Relaxed structures: InGa4P2Sb3

In InGa4P2Sb3, every Sb atom was replaced by As or Bi. Each began in the structure of InGa4P2Sb3, and the atoms and the lattice relaxed within its symmetry.

InGa4P2As3 (R3m), held on the lattice of InGa4P2Sb3, relaxed in PBEsol (VASP):
{"group": "R3m", "cell": {"a": 4.197, "c": 51.432}, "sites": [["As", "3a", 0, 0, 0.0523], ["As", "3a", 0, 0, 0.6521], ["As", "3a", 0, 0, 0.8487], ["Ga", "3a", 0, 0, 0.0023], ["Ga", "3a", 0, 0, 0.1987], ["Ga", "3a", 0, 0, 0.4024], ["Ga", "3a", 0, 0, 0.7987], ["In", "3a", 0, 0, 0.5982], ["P", "3a", 0, 0, 0.2464], ["P", "3a", 0, 0, 0.4502]]}
